Relaxed structures: Sr3NSb

In Sr3NSb, one Sb atom in 7 was replaced by Si, As or Bi. All runs used one cell of 35 atoms, in which the atoms and the lattice relaxed.

Sr3NSb (Pm-3m), relaxed in PBE (VASP):
{"group": "Pm-3m", "cell": {"a": 5.215}, "sites": [["N", "1b", 0.5, 0.5, 0.5], ["Sb", "1a", 0, 0, 0], ["Sr", "3c", 0, 0.5, 0.5]]}

Si substituting for Sb in Sr3NSb (Pm-3m), 1 in 7, relaxed in PBE (VASP):
{"group": "R-3", "cell": {"a": 19.476, "c": 9.007}, "sites": [["N", "3b", 0, 0, 0.5], ["N", "18f", 0.0477, 0.2383, 0.1665], ["Sb", "18f", 0.0477, 0.2386, 0.6654], ["Si", "3a", 0, 0, 0], ["Sr", "9e", 0, 0.5, 0], ["Sr", "18f", 0.023, 0.1173, 0.3297], ["Sr", "18f", 0.0235, 0.6183, 0.3352], ["Sr", "18f", 0.0698, 0.8593, 0.0011]]}

As substituting for Sb in Sr3NSb (Pm-3m), 1 in 7, relaxed in PBE (VASP):
{"group": "R-3", "cell": {"a": 19.465, "c": 9.011}, "sites": [["As", "3a", 0, 0, 0], ["N", "3b", 0, 0, 0.5], ["N", "18f", 0.0475, 0.2377, 0.1664], ["Sb", "18f", 0.0475, 0.2378, 0.6668], ["Sr", "9e", 0, 0.5, 0], ["Sr", "18f", 0.0235, 0.1181, 0.3315], ["Sr", "18f", 0.0236, 0.6185, 0.3345], ["Sr", "18f", 0.0706, 0.8584, 0.0005]]}

Bi substituting for Sb in Sr3NSb (Pm-3m), 1 in 7, relaxed in PBE (VASP):
{"group": "R-3", "cell": {"a": 19.536, "c": 9.043}, "sites": [["Bi", "3a", 0, 0, 0], ["N", "3b", 0, 0, 0.5], ["N", "18f", 0.0477, 0.2383, 0.1668], ["Sb", "18f", 0.0477, 0.2382, 0.6666], ["Sr", "9e", 0, 0.5, 0], ["Sr", "18f", 0.0239, 0.6193, 0.3329], ["Sr", "18f", 0.0239, 0.1195, 0.3342], ["Sr", "18f", 0.0718, 0.8566, 0.9998]]}
